Computed properties of Cs2Rh2NiS4 (Cm)

Cs2Rh2NiS4 was built from Cs2Rh2NiS4 (Fmmm) by rearranging the Ni and Rh atoms into a pattern of space group Cm.

How was it computed?
The geometry is from r2SCAN (VASP, 450 eV cutoff) under symmetry constraints. Single-point runs followed with the hybrid HSE06 (VASP). Values from PBEsol (VASP) follow a separate relaxation.

Computing times, on virtual CPUs of a shared Intel Xeon server
Method | k-points | One run
r2SCAN (VASP) | 5×4×4 | not given
PBEsol (VASP) | 5×4×4 | not given
HSE06 (VASP) | 3×2×2 | not given
PBEsol+DMFT (w2dynamics) | 6×4×4 | 38 min on 16 CPUs
One run is the wall time to compute the 18-atom cell from scratch, at fixed geometry with those k-points, plus any analysis of its bands, orbitals and charges, which differs between methods. DMFT's k-points and times are for primitive cells, which can have fewer atoms, and one run covers its bands and all the iterations of its loop.

The properties listed below are for a state with no moment on Ni. The formation energy's elemental references include the S8 molecule.

Where are the atoms?
The crystal is monoclinic (Cm). Its primitive cell in extended XYZ format, in Å:
18
Lattice="-6.054 -0.0534 0 -0.0465 -5.0929 -7.4474 -0.0465 -5.0929 7.4474" pbc="T T T"
S -3.009 -3.427 1.555
S -6.091 -8.531 1.465
S -3.241 -6.892 -1.489
S -6.054 -1.64 -1.475
S -3.241 -6.892 1.489
S -6.054 -1.64 1.475
S -3.009 -3.427 -1.555
S -6.091 -8.531 -1.465
Ni -0.121 -10.112 0
Ni -4.666 -7.716 0
Rh -2.955 -5.132 0
Rh -1.44 -2.685 0
Rh -4.591 -2.712 0
Rh -1.594 -7.538 0
Cs -3.066 -5.112 5.033
Cs -0.053 -5.086 -2.439
Cs -3.066 -5.112 -5.033
Cs -0.053 -5.086 2.439

What is known of its stability?
At 0 K, the machine-learned potential PET-OMat-S finds no imaginary vibration in a supercell of 36 atoms. In r2SCAN another ordering, of space group Cmcm, lies 12 meV/atom lower.

What does the calculation predict?
Method | Band gap (eV) | Formation energy (eV/atom) | Volume per atom (Å³)
r2SCAN | 0.09 | −0.859 | 25.51
HSE06 | 0.49 | n/a | n/a
PBEsol | 0.07 | −0.752 | 24.45

The r2SCAN gap is so narrow that the bands may be crossed or inverted. Dynamical mean-field theory (PBEsol+DMFT in w2dynamics; U = 8.5 eV and J = 0.93 eV on Ni d; U = 4.5 eV and J = 0.67 eV on Rh d; a static U of 3 eV on S p) describes the paramagnet at 600 K. Such results depend on U and J, and some true Mott insulators stay metals. The paramagnet is a semimetal, or has a gap too narrow to survive at this temperature. It has no large unscreened d moment.